Relaxed structures: Au2Cu

In Au2Cu, every Au atom was replaced by Ti, Pd or Pt. Each began in the structure of Au2Cu, and the atoms and the lattice relaxed within its symmetry.

Au2Cu (I4/mmm), relaxed in BEEF-vdW (VASP):
{"group": "I4/mmm", "cell": {"a": 2.959, "c": 11.346}, "sites": [["Au", "4e", 0, 0, 0.3452], ["Cu", "2a", 0, 0, 0]]}

Au2Cu (I4/mmm), relaxed in HSE06 (our DFT code):
{"group": "I4/mmm", "cell": {"a": 2.934, "c": 10.983}, "sites": [["Au", "4e", 0, 0, 0.3442], ["Cu", "2a", 0, 0, 0]]}

Ti2Cu (I4/mmm), relaxed in r2SCAN (our DFT code):
{"group": "I4/mmm", "cell": {"a": 2.92, "c": 10.697}, "sites": [["Cu", "2a", 0, 0, 0], ["Ti", "4e", 0, 0, 0.3387]]}

Ti2Cu (I4/mmm), relaxed in PBEsol (our DFT code):
{"group": "I4/mmm", "cell": {"a": 2.896, "c": 10.614}, "sites": [["Cu", "2a", 0, 0, 0], ["Ti", "4e", 0, 0, 0.3384]]}

Ti2Cu (I4/mmm), relaxed in LDA (GPAW):
{"group": "I4/mmm", "cell": {"a": 2.864, "c": 10.485}, "sites": [["Cu", "2a", 0, 0, 0], ["Ti", "4e", 0, 0, 0.3386]]}

Ti2Cu (I4/mmm), relaxed in HSE06 (our DFT code):
{"group": "I4/mmm", "cell": {"a": 2.917, "c": 10.789}, "sites": [["Cu", "2a", 0, 0, 0], ["Ti", "4e", 0, 0, 0.3364]]}

Pd2Cu (I4/mmm), relaxed in LDA (GPAW):
{"group": "I4/mmm", "cell": {"a": 2.683, "c": 10.963}, "sites": [["Cu", "2a", 0, 0, 0], ["Pd", "4e", 0, 0, 0.3402]]}

Pd2Cu (I4/mmm), relaxed in HSE06 (our DFT code):
{"group": "I4/mmm", "cell": {"a": 2.716, "c": 11.392}, "sites": [["Cu", "2a", 0, 0, 0], ["Pd", "4e", 0, 0, 0.3398]]}

Pt2Cu (I4/mmm), relaxed in BEEF-vdW (VASP):
{"group": "I4/mmm", "cell": {"a": 2.774, "c": 11.505}, "sites": [["Cu", "2a", 0, 0, 0], ["Pt", "4e", 0, 0, 0.34]]}

Pt2Cu (I4/mmm), relaxed in LDA (GPAW):
{"group": "I4/mmm", "cell": {"a": 2.698, "c": 11.141}, "sites": [["Cu", "2a", 0, 0, 0], ["Pt", "4e", 0, 0, 0.3401]]}

Pt2Cu (I4/mmm), relaxed in HSE06 (our DFT code):
{"group": "I4/mmm", "cell": {"a": 2.715, "c": 11.51}, "sites": [["Cu", "2a", 0, 0, 0], ["Pt", "4e", 0, 0, 0.3392]]}

Pd2Cu (I4/mmm), held on the lattice of Au2Cu, relaxed in r2SCAN (our DFT code):
{"group": "I4/mmm", "cell": {"a": 2.888, "c": 11.188}, "sites": [["Cu", "2a", 0, 0, 0], ["Pd", "4e", 0, 0, 0.3419]]}

Pd2Cu (I4/mmm), held on the lattice of Au2Cu, relaxed in PBEsol (our DFT code):
{"group": "I4/mmm", "cell": {"a": 2.858, "c": 11.132}, "sites": [["Cu", "2a", 0, 0, 0], ["Pd", "4e", 0, 0, 0.3405]]}

Pd2Cu (I4/mmm), held on the lattice of Au2Cu, relaxed in LDA (GPAW):
{"group": "I4/mmm", "cell": {"a": 2.857, "c": 10.994}, "sites": [["Cu", "2a", 0, 0, 0], ["Pd", "4e", 0, 0, 0.3405]]}

Pd2Cu (I4/mmm), held on the lattice of Au2Cu, relaxed in HSE06 (our DFT code):
{"group": "I4/mmm", "cell": {"a": 2.933, "c": 10.991}, "sites": [["Cu", "2a", 0, 0, 0], ["Pd", "4e", 0, 0, 0.3412]]}
